Relaxed structures: PtGa4

In PtGa4, a fraction x of the Pt atoms was replaced by Ag. Every composition used one cell of 10 atoms with 2 of these sites, and the atoms and the lattice relaxed.

AgGa4 (Ccce), unstable to distortion according to a learned potential, relaxed in r2SCAN (GPAW):
{"group": "Ccce", "origin": 2, "cell": {"a": 5.422, "b": 12.262, "c": 5.562}, "sites": [["Ag", "4a", 0, 0.25, 0.25], ["Ga", "16i", 0.1818, 0.1015, 0.5662]]}
